Relaxed structures: CsRbAu2F8

In CsRbAu2F8, every Rb atom was replaced by Li, Na or K. Each began in the structure of CsRbAu2F8, and the atoms and the lattice relaxed within its symmetry.

CsRbAu2F8 (Imm2), relaxed in PBEsol (our DFT code):
{"group": "Imm2", "cell": {"a": 5.434, "b": 6.604, "c": 12.254}, "sites": [["Au", "2b", 0, 0.5, 0.5032], ["Au", "2b", 0, 0.5, 0.9975], ["Cs", "2a", 0, 0, 0.2167], ["F", "2b", 0, 0.5, 0.1554], ["F", "2b", 0, 0.5, 0.8401], ["F", "4d", 0, 0.2081, 0.9961], ["F", "4d", 0, 0.2967, 0.6168], ["F", "4d", 0, 0.2994, 0.3889], ["Rb", "2a", 0, 0, 0.7836]]}

CsRbAu2F8 (Imm2), relaxed in SG4 (VASP):
{"group": "Imm2", "cell": {"a": 5.55, "b": 6.672, "c": 12.342}, "sites": [["Au", "2b", 0, 0.5, 0.5032], ["Au", "2b", 0, 0.5, 0.9974], ["Cs", "2a", 0, 0, 0.2164], ["F", "2b", 0, 0.5, 0.1546], ["F", "2b", 0, 0.5, 0.8405], ["F", "4d", 0, 0.2101, 0.9961], ["F", "4d", 0, 0.2982, 0.6164], ["F", "4d", 0, 0.3006, 0.3894], ["Rb", "2a", 0, 0, 0.7841]]}

CsRbAu2F8 (Imm2), relaxed in HSE06 (our DFT code):
{"group": "Imm2", "cell": {"a": 5.647, "b": 6.679, "c": 12.403}, "sites": [["Au", "2b", 0, 0.5, 0.5037], ["Au", "2b", 0, 0.5, 0.9969], ["Cs", "2a", 0, 0, 0.2181], ["F", "2b", 0, 0.5, 0.152], ["F", "2b", 0, 0.5, 0.8422], ["F", "4d", 0, 0.2129, 0.9956], ["F", "4d", 0, 0.2994, 0.6149], ["F", "4d", 0, 0.3017, 0.3919], ["Rb", "2a", 0, 0, 0.7823]]}

CsRbAu2F8 (Imm2), relaxed in HISS+SOC (our DFT code):
{"group": "Imm2", "cell": {"a": 5.523, "b": 6.621, "c": 12.408}, "sites": [["Au", "2b", 0, 0.5, 0.5035], ["Au", "2b", 0, 0.5, 0.9972], ["Cs", "2a", 0, 0, 0.2179], ["F", "2b", 0, 0.5, 0.1515], ["F", "2b", 0, 0.5, 0.8433], ["F", "4d", 0, 0.2119, 0.996], ["F", "4d", 0, 0.2985, 0.6141], ["F", "4d", 0, 0.3009, 0.3923], ["Rb", "2a", 0, 0, 0.7819]]}

CsLiAu2F8 (Imm2), unstable to distortion according to a learned potential, relaxed in r2SCAN (our DFT code):
{"group": "Imm2", "cell": {"a": 5.246, "b": 6.344, "c": 12.78}, "sites": [["Au", "2b", 0, 0.5, 0.0027], ["Au", "2b", 0, 0.5, 0.5154], ["Cs", "2a", 0, 0, 0.2326], ["F", "2b", 0, 0.5, 0.1554], ["F", "2b", 0, 0.5, 0.8524], ["F", "4d", 0, 0.1977, 0.006], ["F", "4d", 0, 0.2793, 0.6249], ["F", "4d", 0, 0.2849, 0.411], ["Li", "2a", 0, 0, 0.6577]]}

CsLiAu2F8 (Imm2), unstable to distortion according to a learned potential, relaxed in HSE06 (our DFT code):
{"group": "Imm2", "cell": {"a": 5.579, "b": 6.365, "c": 12.938}, "sites": [["Au", "2b", 0, 0.5, 0.002], ["Au", "2b", 0, 0.5, 0.5174], ["Cs", "2a", 0, 0, 0.2371], ["F", "2b", 0, 0.5, 0.1516], ["F", "2b", 0, 0.5, 0.8543], ["F", "4d", 0, 0.2008, 0.0057], ["F", "4d", 0, 0.2803, 0.6241], ["F", "4d", 0, 0.2866, 0.4154], ["Li", "2a", 0, 0, 0.6474]]}

CsLiAu2F8 (Imm2), unstable to distortion according to a learned potential, relaxed in HISS+SOC (our DFT code):
{"group": "Imm2", "cell": {"a": 5.44, "b": 6.328, "c": 12.902}, "sites": [["Au", "2b", 0, 0.5, 0.0019], ["Au", "2b", 0, 0.5, 0.5162], ["Cs", "2a", 0, 0, 0.2366], ["F", "2b", 0, 0.5, 0.1512], ["F", "2b", 0, 0.5, 0.8545], ["F", "4d", 0, 0.2007, 0.0058], ["F", "4d", 0, 0.2796, 0.6226], ["F", "4d", 0, 0.2864, 0.4142], ["Li", "2a", 0, 0, 0.6544]]}

CsNaAu2F8 (Imm2), unstable to distortion according to a learned potential, relaxed in r2SCAN (our DFT code) (doubtful: it relaxed to a cell whose proportions differ from the given one's by over 8%):
{"group": "Imm2", "cell": {"a": 5.283, "b": 6.466, "c": 12.167}, "sites": [["Au", "2b", 0, 0.5, 0.51], ["Au", "2b", 0, 0.5, 0.9992], ["Cs", "2a", 0, 0, 0.222], ["F", "2b", 0, 0.5, 0.1597], ["F", "2b", 0, 0.5, 0.8412], ["F", "4d", 0, 0.2024, 0.9978], ["F", "4d", 0, 0.2858, 0.624], ["F", "4d", 0, 0.2935, 0.3971], ["Na", "2a", 0, 0, 0.7301]]}

CsKAu2F8 (Imm2), relaxed in SG4 (VASP):
{"group": "Imm2", "cell": {"a": 5.553, "b": 6.581, "c": 12.196}, "sites": [["Au", "2b", 0, 0.5, 0.5063], ["Au", "2b", 0, 0.5, 0.9948], ["Cs", "2a", 0, 0, 0.2161], ["F", "2b", 0, 0.5, 0.1539], ["F", "2b", 0, 0.5, 0.8363], ["F", "4d", 0, 0.2061, 0.9925], ["F", "4d", 0, 0.2939, 0.6203], ["F", "4d", 0, 0.2981, 0.3913], ["K", "2a", 0, 0, 0.7846]]}

CsKAu2F8 (Imm2), relaxed in r2SCAN (our DFT code):
{"group": "Imm2", "cell": {"a": 5.324, "b": 6.488, "c": 12.216}, "sites": [["Au", "2b", 0, 0.5, 0.5061], ["Au", "2b", 0, 0.5, 0.9955], ["Cs", "2a", 0, 0, 0.2159], ["F", "2b", 0, 0.5, 0.1544], ["F", "2b", 0, 0.5, 0.8377], ["F", "4d", 0, 0.2028, 0.9925], ["F", "4d", 0, 0.2898, 0.6193], ["F", "4d", 0, 0.2959, 0.3914], ["K", "2a", 0, 0, 0.7839]]}

CsKAu2F8 (Imm2), relaxed in HSE06 (our DFT code):
{"group": "Imm2", "cell": {"a": 5.659, "b": 6.58, "c": 12.245}, "sites": [["Au", "2b", 0, 0.5, 0.5073], ["Au", "2b", 0, 0.5, 0.9938], ["Cs", "2a", 0, 0, 0.2178], ["F", "2b", 0, 0.5, 0.151], ["F", "2b", 0, 0.5, 0.8374], ["F", "4d", 0, 0.2087, 0.9915], ["F", "4d", 0, 0.2947, 0.6194], ["F", "4d", 0, 0.2988, 0.3943], ["K", "2a", 0, 0, 0.7822]]}

CsKAu2F8 (Imm2), relaxed in HISS+SOC (our DFT code):
{"group": "Imm2", "cell": {"a": 5.525, "b": 6.539, "c": 12.245}, "sites": [["Au", "2b", 0, 0.5, 0.5067], ["Au", "2b", 0, 0.5, 0.9947], ["Cs", "2a", 0, 0, 0.2177], ["F", "2b", 0, 0.5, 0.1511], ["F", "2b", 0, 0.5, 0.839], ["F", "4d", 0, 0.2084, 0.9924], ["F", "4d", 0, 0.2942, 0.6182], ["F", "4d", 0, 0.2984, 0.3943], ["K", "2a", 0, 0, 0.781]]}

CsKAu2F8 (Imm2), held on the lattice of CsRbAu2F8, relaxed in PBEsol (our DFT code):
{"group": "Imm2", "cell": {"a": 5.434, "b": 6.604, "c": 12.254}, "sites": [["Au", "2b", 0, 0.5, 0.5055], ["Au", "2b", 0, 0.5, 0.9955], ["Cs", "2a", 0, 0, 0.2166], ["F", "2b", 0, 0.5, 0.1535], ["F", "2b", 0, 0.5, 0.8382], ["F", "4d", 0, 0.2079, 0.9933], ["F", "4d", 0, 0.296, 0.6192], ["F", "4d", 0, 0.3002, 0.3907], ["K", "2a", 0, 0, 0.7843]]}

CsKAu2F8 (Imm2), held on the lattice of CsRbAu2F8, relaxed in r2SCAN (our DFT code):
{"group": "Imm2", "cell": {"a": 5.321, "b": 6.558, "c": 12.405}, "sites": [["Au", "2b", 0, 0.5, 0.5052], ["Au", "2b", 0, 0.5, 0.9961], ["Cs", "2a", 0, 0, 0.2162], ["F", "2b", 0, 0.5, 0.1526], ["F", "2b", 0, 0.5, 0.8404], ["F", "4d", 0, 0.2056, 0.9934], ["F", "4d", 0, 0.2933, 0.6175], ["F", "4d", 0, 0.2986, 0.3916], ["K", "2a", 0, 0, 0.7846]]}

CsKAu2F8 (Imm2), held on the lattice of CsRbAu2F8, relaxed in HSE06 (our DFT code):
{"group": "Imm2", "cell": {"a": 5.644, "b": 6.684, "c": 12.403}, "sites": [["Au", "2b", 0, 0.5, 0.5064], ["Au", "2b", 0, 0.5, 0.9945], ["Cs", "2a", 0, 0, 0.2184], ["F", "2b", 0, 0.5, 0.1498], ["F", "2b", 0, 0.5, 0.8399], ["F", "4d", 0, 0.2129, 0.9924], ["F", "4d", 0, 0.2988, 0.6177], ["F", "4d", 0, 0.3024, 0.3943], ["K", "2a", 0, 0, 0.7823]]}

CsKAu2F8 (Imm2), held on the lattice of CsRbAu2F8, relaxed in HISS+SOC (our DFT code):
{"group": "Imm2", "cell": {"a": 5.523, "b": 6.622, "c": 12.41}, "sites": [["Au", "2b", 0, 0.5, 0.5058], ["Au", "2b", 0, 0.5, 0.9953], ["Cs", "2a", 0, 0, 0.2183], ["F", "2b", 0, 0.5, 0.1497], ["F", "2b", 0, 0.5, 0.8416], ["F", "4d", 0, 0.2118, 0.9934], ["F", "4d", 0, 0.2977, 0.6165], ["F", "4d", 0, 0.3014, 0.3945], ["K", "2a", 0, 0, 0.7806]]}
